Relaxed structures: LaYTa2O8

In LaYTa2O8, one Ta atom in 4 (site 1 of 2) was replaced by Zr or Nb. All runs used one cell of 24 atoms, in which the atoms and the lattice relaxed.

Zr substituting for Ta (site 1 of 2) in LaYTa2O8 (P2), 1 in 4, spin-polarized, relaxed in PBEsol (VASP):
24
Lattice="-4.6175 0 -5.3732 5.2222 5.5355 0.0045 5.2222 -5.5355 0.0045" pbc="T T T"
Ta -2.012 -1.733 -5.345
O -0.827 -0.433 -4.61
O 4.377 -0.44 -4.646
O 1.882 -2.467 -4.157
O -0.941 2.458 -4.06
O 1.895 3.078 -4.063
O 4.256 2.416 -3.978
O 1.737 0.518 -3.523
O 6.834 0.451 -3.544
Zr 2.913 -3.89 -2.682
La 0.337 -1.299 -2.675
La 5.49 -1.299 -2.689
Ta 2.913 1.715 -2.682
O -1.007 0.451 -1.82
O 4.09 0.518 -1.841
O 1.571 2.416 -1.387
O 6.768 2.458 -1.304
O 3.932 3.078 -1.301
O 3.945 -2.467 -1.207
O 6.654 -0.433 -0.754
O 1.45 -0.44 -0.718
Y 5.222 -4.238 0.004
Ta 7.839 -1.733 -0.019
Y 5.222 1.313 0.004
